Relaxed structures: ZrRuN2

Films of ZrRuN2 with (11-20) faces were cut to different thicknesses. Each has the bulk's composition, and bare surfaces. The in-plane lattice was held at the bulk's, and all atoms relaxed.

The (11-20) surface of ZrRuN2 (R-3m), 4.9 Å film, relaxed in PBEsol (Quantum ESPRESSO):
12
Lattice="4.8102 0.0003 0 -2.2455 5.2303 0 0 0 16.2884" pbc="T T F"
N 0.794 1.32 6.55
N 1.771 3.911 6.55
Ru 2.405 0 6.582
Zr -1.123 2.615 6.578
Zr 0 0 8.144
N 2.957 1.301 8.144
Ru 1.282 2.615 8.144
N -0.392 3.929 8.144
Ru 2.405 0 9.706
N 0.794 1.32 9.739
Zr -1.123 2.615 9.71
N 1.771 3.911 9.739

The (11-20) surface of ZrRuN2 (R-3m), 6.6 Å film, relaxed in PBEsol (Quantum ESPRESSO):
16
Lattice="4.8102 0.0003 0 -2.2455 5.2303 0 0 0 17.9325" pbc="T T F"
N 0.72 1.339 6.517
N 1.845 3.892 6.517
Ru 2.405 0 6.586
Zr -1.123 2.615 6.638
Zr 0 0 8.002
N 2.926 1.27 8.138
Ru 1.282 2.615 8.082
N -0.361 3.961 8.138
N 0.761 1.346 9.795
N 1.803 3.885 9.795
Ru 2.405 0 9.851
Zr -1.123 2.615 9.93
Zr 0 0 11.295
Ru 1.282 2.615 11.346
N 2.968 1.277 11.415
N -0.403 3.954 11.415

The (11-20) surface of ZrRuN2 (R-3m), 8.2 Å film, relaxed in PBEsol (Quantum ESPRESSO):
20
Lattice="4.8102 0.0003 0 -2.2455 5.2303 0 0 0 19.5767" pbc="T T F"
N 0.738 1.336 6.538
N 1.827 3.895 6.538
Ru 2.405 0 6.607
Zr -1.123 2.615 6.624
Zr 0 0 8.065
N 2.926 1.278 8.148
Ru 1.282 2.615 8.091
N -0.361 3.952 8.148
Ru 2.405 0 9.788
N 0.716 1.338 9.788
Zr -1.123 2.615 9.788
N 1.849 3.893 9.788
N 2.926 1.278 11.429
N -0.361 3.952 11.429
Zr 0 0 11.511
Ru 1.282 2.615 11.486
Ru 2.405 0 12.97
N 0.738 1.336 13.038
Zr -1.123 2.615 12.953
N 1.827 3.895 13.038

The (11-20) surface of ZrRuN2 (R-3m), 9.9 Å film, relaxed in PBEsol (Quantum ESPRESSO):
24
Lattice="4.8102 0.0003 0 -2.2455 5.2303 0 0 0 21.2209" pbc="T T F"
N 0.723 1.349 6.52
N 1.842 3.882 6.52
Ru 2.405 0 6.589
Zr -1.123 2.615 6.638
Zr 0 0 8.007
N 2.912 1.266 8.135
Ru 1.282 2.615 8.09
N -0.347 3.965 8.135
Ru 2.405 0 9.804
N 0.724 1.342 9.801
N 1.84 3.889 9.801
Zr -1.123 2.615 9.87
Zr 0 0 11.35
N 2.963 1.274 11.42
Ru 1.282 2.615 11.417
N -0.398 3.957 11.42
Ru 2.405 0 13.131
N 0.776 1.349 13.086
N 1.789 3.881 13.086
Zr -1.123 2.615 13.214
Zr 0 0 14.583
Ru 1.282 2.615 14.632
N 2.965 1.266 14.701
N -0.4 3.964 14.701
